Trigonal Mg4Au3In from first principles

The starting structure is a calculated one from the Alexandria database (agm005952728).

Method
The geometry is from r2SCAN (our DFT code, 500 eV cutoff) under symmetry constraints. Values from PBEsol (our DFT code) and the machine-learned potential PET-OMat-S follow a separate relaxation.

Computing times, on virtual CPUs of a shared AMD EPYC server
Method | k-points | One run
r2SCAN (our DFT code) | 10×10×10 | 1.9 min on 1 CPU
r2SCAN (VASP) | 10×10×10 | not given
PBEsol (our DFT code) | 10×10×10 | 69 s on 1 CPU
revTPSS (VASP) | 10×10×10 | not given
mBEEF (VASP) | 10×10×10 | not given
r2SCAN+SOC (VASP) | 10×10×10 | not given
HSE06 (our DFT code) | 10×10×10 | 79 s on 16 CPUs
HISS (our DFT code) | 10×10×10 | 84 s on 16 CPUs
PET-OMat-S | n/a | under 1 s on 1 CPU
One run is the wall time to compute the 8-atom cell from scratch, at fixed geometry with those k-points, plus any analysis of its bands, orbitals and charges, which differs between methods.

The density of states is a broadened average over interpolated bands, and can be 20% or more from the value at the Fermi level itself.

Structure
The crystal is trigonal (R-3m). Its primitive cell in extended XYZ format, in Å:
8
Lattice="4.7094 0 0 -2.3547 -4.0784 0 0 2.7189 -7.7188" pbc="T T T"
Mg 2.355 -1.359 -4.992
Mg 0 0 -2.727
Mg 2.355 1.359 -6.897
Mg 0 -2.719 -0.822
In 2.355 1.359 -3.859
Au 0 0 0
Au 2.355 -1.359 -2.074
Au 0 0 -5.645

Properties
Property | r2SCAN | PBEsol | PET-OMat-S
Formation energy (eV/atom) | −0.480 | −0.467 | −0.478
Bulk modulus (GPa) | n/a | 77 | 68
Density of states within 0.4 eV of E_F (states/eV per atom) | 0.27 | 0.29 | n/a

Stability
At 0 K, PBEsol finds no imaginary vibration at the zone centre, though PET-OMat-S finds a vibration that is very soft or unstable.